YMn2Pb2 (I4/mmm)

YMn2Pb2 was derived from YMn2Ge2 (I4/mmm) by replacing Ge by Pb.

We optimised the atoms and lattice with plane-wave r2SCAN in our DFT code, keeping the symmetry. For comparison we relaxed it with the hybrid HSE06 (our DFT code), PBEsol (our DFT code) and the machine-learned potential PET-OMat-S.

Computing times, on virtual CPUs of a shared AMD EPYC server
Method | k-points | One run
r2SCAN (our DFT code) | 9×9×9 | 2 min on 1 CPU
PBEsol (our DFT code) | 9×9×9 | 80 s on 1 CPU
r2SCAN (our DFT code, second run) | 9×9×9 | 58 s on 1 CPU
r2SCAN+SOC (VASP) | 9×9×9 | not given
HISS (our DFT code) | 7×7×7 | 49 s on 8 CPUs
HSE06 (our DFT code) | 7×7×7 | 65 s on 8 CPUs
PET-OMat-S | n/a | under 1 s on 1 CPU
PBEsol+DMFT (w2dynamics) | 8×8×8 | not given
One run is the wall time to compute the 5-atom cell from scratch, at fixed geometry with those k-points, plus any analysis of its bands, orbitals and charges, which differs between methods. DMFT's k-points and times are for primitive cells, which can have fewer atoms, and one run covers its bands and all the iterations of its loop.

r2SCAN tends to overstate a metal's moments. The formation energy's elemental references include antiferromagnetic fcc Mn. HSE06 tends to make a metal's bands too wide and its moments too large, so a GGA is often nearer to measurement. The density of states is a broadened average over interpolated bands, and can be 20% or more from the value at the Fermi level itself. Bulk YMn2Pb2 was computed with parallel spins. At its relaxed geometry under PBEsol, the lower of two antiparallel starts ends about 20 meV per magnetic atom lower, so the moment, gap and stability given are not the ground state's. That test may not hold for r2SCAN, which finds much larger moments.

The crystal is tetragonal (I4/mmm). Its primitive cell in POSCAR format:
YMn2Pb2
1.0
0 4.3699 0
4.3699 0 0
2.1849 2.1849 -6.3385
Mn Pb Y
2 2 1
Direct
0.75 0.25 0.5
0.25 0.75 0.5
0.3847 0.3847 0.2307
0.6153 0.6153 0.7693
0 0 0

Property | r2SCAN | HSE06 | PBEsol | PET-OMat-S
Formation energy (eV/atom) | −0.129 | −0.138 | 0.197 | 0.125
Spin moment per atom (μB) | 1.60 | 1.66 | 0.97 | n/a
Volume per atom (Å³) | 24.21 | 24.89 | 21.10 | 23.57
Bulk modulus (GPa) | n/a | 54 | 70 | 47
Density of states at E_F (states/eV per atom) | 0.36 | 0.38 | 0.79 | n/a
Shear modulus (GPa) | n/a | n/a | 22 | 22
Highest phonon at Γ (cm⁻¹) | 184 | 186 | 216 | 185

It has no band gap in r2SCAN. It has none in HISS or HSE06 either. Dynamical mean-field theory (PBEsol+DMFT in w2dynamics; U = 6 eV and J = 0.76 eV on Mn d) describes the paramagnet at 600 K. Such results depend on U and J. The paramagnet is a metal whose carriers scatter strongly off the large moments of Mn, so no mass enhancement is given. It has unscreened d moments of up to 3.7 μB.

At 0 K, r2SCAN finds no imaginary vibration at the zone centre.